RbKCrF5 (C2/m)

The starting structure is that of K2FeF5 (C2/m), with Fe replaced by Cr, and the K on one of its sites replaced by Rb.

Method
VASP relaxed the atoms and the lattice in PBE+U, with PBE PAW potentials (F, K_sv, Cr_pv, Rb_sv), a 520 eV cutoff, Gaussian smearing of 0.05 eV, U = 3.7 eV on Cr d and 4×4×4 k-points along the computed cell's own vectors. r2SCAN was run once at that geometry, with no U, from the same starting spins. Its potential for Cr has the 3p shell in the core. The spins are collinear and spin–orbit coupling is left out, so no moment has an orbital part. An atom's moment is the part within a sphere round it, so the atoms' moments needn't add up to the cell's. In a test, such moments on V to Ni lay typically 0.2 to 0.4 μB from measured ordered moments. In a test, a search of spin orders like the one below ended with antiparallel spins for three in four known antiferromagnets, and with parallel ones for seven in eight ferromagnets.

Computing times, on virtual CPUs of a shared server
Method | k-points | Work | Runs | Total CPU time
PBE+U (VASP) | 4×4×4 | 1 cell of 16 atoms, relaxed | 5 | 2.5 h
r2SCAN (VASP) | 4×4×4 | 1 cell of 16 atoms, fixed geometry | 1 | 62 min
A total includes any relaxation, mostly from another method's geometry, and further runs for band edges, spin states, other properties or references, whose cells and meshes can differ.

The PBE+U formation energy is against the pure elements, each relaxed by the same method but with no U on Cr. It includes the fitted corrections of Wang et al. (2021) that the Materials Project uses: −0.462 eV for each F and −1.999 eV for each Cr. In a test on known compounds, such values lay typically 0.05 eV per atom from measured enthalpies, and over 0.18 in one case of ten. It doesn't show whether the crystal is stable against other compounds.

Results
Property | Method and value
Net spin moment of the 16-atom cell | PBE+U gives 0.00 μB, r2SCAN gives 0.00 μB
Formation energy | PBE+U gives −3.116 eV/atom
Volume | PBE+U gives 16.67 Å³ per atom

In PBE+U the state given has antiparallel spins that cancel, and a gap at the computed k-points. Its spins started with sizes of 4 μB on Cr. The crystal was first relaxed from a start with parallel spins, and one other pattern of signs was then tried at that geometry. That lay 7 meV per atom of Cr below the first state, so it was relaxed in its turn and is the one given. The first had parallel spins, with a net moment of 6.00 μB for this cell. So small a difference leaves the true order open. The relaxation kept the symmetry of the atoms and their starting spins. Any distortions of under 0.02 Å were then averaged out.

Structure
The crystal is monoclinic (C2/m). Its 16-atom cell in fractional coordinates:
a, b, c = 7.422, 7.422, 7.618 Å; α, β, γ = 115.93°, 115.93°, 46.26°
F 0.5 0 0.5
F 0 0.5 0.5
F 0.9399 0.9399 0.6712
F 0.0601 0.0601 0.3288
F 0.6632 0.6632 0.7003
F 0.3368 0.3368 0.2997
F 0.6268 0.1013 0.9055
F 0.1013 0.6268 0.9055
F 0.3732 0.8987 0.0945
F 0.8987 0.3732 0.0945
K 0.5242 0.5242 0.2464
K 0.4758 0.4758 0.7536
Cr 0.8089 0.8089 0.7073
Cr 0.1911 0.1911 0.2927
Rb 0.8341 0.8341 0.2195
Rb 0.1659 0.1659 0.7805

Spin moments in μB, in the same order of atoms:
PBE+U: 0.00 0.00 0.00 0.00 0.00 0.00 0.00 0.00 0.00 0.00 0.00 0.00 2.90 −2.90 0.00 0.00
r2SCAN: 0.00 0.00 0.02 −0.02 0.01 −0.01 0.01 0.01 −0.01 −0.01 0.00 0.00 2.86 −2.86 0.00 0.00